Relaxed structures: CoPtSi2

In CoPtSi2, every Pt atom was replaced by Ni, Pd or Ir. Each began in the structure of CoPtSi2, and the atoms and the lattice relaxed within its symmetry.

CoPtSi2 (P4/mmm), unstable to distortion according to a learned potential, relaxed in PBEsol (VASP):
{"group": "P4/mmm", "cell": {"a": 2.865, "c": 5.976}, "sites": [["Co", "1a", 0, 0, 0], ["Pt", "1b", 0, 0, 0.5], ["Si", "2h", 0.5, 0.5, 0.2189]]}

CoNiSi2 (P4/mmm), relaxed in PBEsol (VASP):
{"group": "P4/mmm", "cell": {"a": 2.771, "c": 5.551}, "sites": [["Co", "1a", 0, 0, 0], ["Ni", "1b", 0, 0, 0.5], ["Si", "2h", 0.5, 0.5, 0.2451]]}

CoPdSi2 (P4/mmm), unstable to distortion according to a learned potential, relaxed in PBEsol (VASP):
{"group": "P4/mmm", "cell": {"a": 2.811, "c": 6.114}, "sites": [["Co", "1a", 0, 0, 0], ["Pd", "1b", 0, 0, 0.5], ["Si", "2h", 0.5, 0.5, 0.2192]]}

CoIrSi2 (P4/mmm), unstable to distortion according to a learned potential, relaxed in PBEsol (VASP):
{"group": "P4/mmm", "cell": {"a": 2.858, "c": 5.76}, "sites": [["Co", "1a", 0, 0, 0], ["Ir", "1b", 0, 0, 0.5], ["Si", "2h", 0.5, 0.5, 0.2222]]}

CoNiSi2 (P4/mmm), held on the lattice of CoPtSi2, spin-polarized, relaxed in PBEsol (VASP):
{"group": "P4/mmm", "cell": {"a": 2.865, "c": 5.976}, "sites": [["Co", "1a", 0, 0, 0], ["Ni", "1b", 0, 0, 0.5], ["Si", "2h", 0.5, 0.5, 0.2428]]}
